Relaxed structures: WIr3

In WIr3, every W atom was replaced by V, Nb or Re. Each began in the structure of WIr3, and the atoms and the lattice relaxed within its symmetry.

WIr3 (P63/mmc), relaxed in mBEEF (VASP):
{"group": "P6_3/mmc", "cell": {"a": 5.438, "c": 4.344}, "sites": [["Ir", "6h", 0.166, 0.332, 0.75], ["W", "2c", "1/3", "2/3", 0.25]]}

VIr3 (P63/mmc), relaxed in mBEEF (VASP):
{"group": "P6_3/mmc", "cell": {"a": 5.363, "c": 4.275}, "sites": [["Ir", "6h", 0.167, 0.3339, 0.75], ["V", "2c", "1/3", "2/3", 0.25]]}

ReIr3 (P63/mmc), relaxed in optB86b-vdW (VASP):
{"group": "P6_3/mmc", "cell": {"a": 5.512, "c": 4.383}, "sites": [["Ir", "6h", 0.1672, 0.3345, 0.75], ["Re", "2c", "1/3", "2/3", 0.25]]}

ReIr3 (P63/mmc), relaxed in mBEEF (VASP):
{"group": "P6_3/mmc", "cell": {"a": 5.413, "c": 4.308}, "sites": [["Ir", "6h", 0.167, 0.3339, 0.75], ["Re", "2c", "1/3", "2/3", 0.25]]}

NbIr3 (P63/mmc), held on the lattice of WIr3, relaxed in r2SCAN (our DFT code):
{"group": "P6_3/mmc", "cell": {"a": 5.51, "c": 4.396}, "sites": [["Ir", "6h", 0.1642, 0.3285, 0.75], ["Nb", "2c", "1/3", "2/3", 0.25]]}

NbIr3 (P63/mmc), held on the lattice of WIr3, relaxed in PBEsol (our DFT code):
{"group": "P6_3/mmc", "cell": {"a": 5.49, "c": 4.382}, "sites": [["Ir", "6h", 0.1643, 0.3286, 0.75], ["Nb", "2c", "1/3", "2/3", 0.25]]}

NbIr3 (P63/mmc), held on the lattice of WIr3, relaxed in mBEEF (VASP):
{"group": "P6_3/mmc", "cell": {"a": 5.438, "c": 4.344}, "sites": [["Ir", "6h", 0.1638, 0.3276, 0.75], ["Nb", "2c", "1/3", "2/3", 0.25]]}

NbIr3 (P63/mmc), held on the lattice of WIr3, relaxed in HSE06 (our DFT code):
{"group": "P6_3/mmc", "cell": {"a": 5.482, "c": 4.378}, "sites": [["Ir", "6h", 0.1641, 0.3281, 0.75], ["Nb", "2c", "1/3", "2/3", 0.25]]}
